Computed properties of Ta3NbSn2Se12 (P1)

Ta3NbSn2Se12 was derived from Ta2SnO6 (Cc) by replacing 25% of the Ta by Nb in an ordered pattern, then replacing O by Se.

PBEsol: plane-wave DFT (our DFT code), gave the structure
HSE06: hybrid DFT (our DFT code), relaxed for itself
MACE-MPA-0: machine-learned potential, relaxed for itself

Computing times, on virtual CPUs of a shared AMD EPYC server
Method | k-points | One run
PBEsol (our DFT code) | 4×4×3 | 2 min on 2 CPUs
r2SCAN (VASP) | 4×4×3 | not given
HLE17 (VASP) | 4×4×3 | not given
HSE06 (our DFT code) | 3×3×3 | 2.5 min on 4 CPUs
HSE12s (our DFT code) | 3×3×3 | 2.7 min on 4 CPUs
HSE06 (VASP) | 2×2×2 | not given
MACE-MPA-0 | n/a | under 1 s on 1 CPU
One run is the wall time to compute the 18-atom cell from scratch, at fixed geometry with those k-points, plus any analysis of its bands, orbitals and charges, which differs between methods. Semilocal runs correct the energies, forces and stresses of HSE06 (our DFT code) and HSE12s (our DFT code) for a coarse k-mesh, and a single run's time leaves them out.

An atom moved by 1.3 Å as the cell relaxed, so its bonds may not be those that it was built with. The cell's proportions changed by 30% as it relaxed. The HSE06 k-mesh is coarse, which can put its gap about 0.1 eV off.

Property | PBEsol | HSE06 | MACE-MPA-0
Band gap (eV) | 0.08 | 1.10 | n/a
Formation energy (eV/atom) | −0.520 | −0.598 | −0.509
Volume per atom (Å³) | 24.59 | 26.77 | 27.61
Bulk modulus (GPa) | n/a | n/a | 11

At 0 K, MACE-MPA-0 finds no imaginary vibration in a supercell of 36 atoms.

The crystal is triclinic (P1). Its primitive cell in extended XYZ format, in Å:
18
Lattice="10.646 -2.4405 -1.2956 10.8849 3.2648 -1.2558 -0.9929 0.0405 7.3353" pbc="T T T"
Se 1.519 0.255 1.501
Se 0.961 0.399 4.853
Se 12.906 0.667 2.19
Se 13.404 0.931 -1.437
Se 4.783 0.213 0.073
Se 4.337 0.331 3.795
Se 16.243 0.637 0.875
Se 15.691 0.556 4.506
Se 7.12 0.215 6.111
Se 7.605 -0.073 2.39
Se 19.524 0.548 -0.557
Se 19.065 0.491 3.429
Sn 10.108 -0.767 5.512
Sn 9.924 1.636 2.782
Nb 14.094 -0.704 0.246
Ta 13.764 2.126 3.929
Ta 6.906 1.556 0.704
Ta 6.271 -1.234 4.359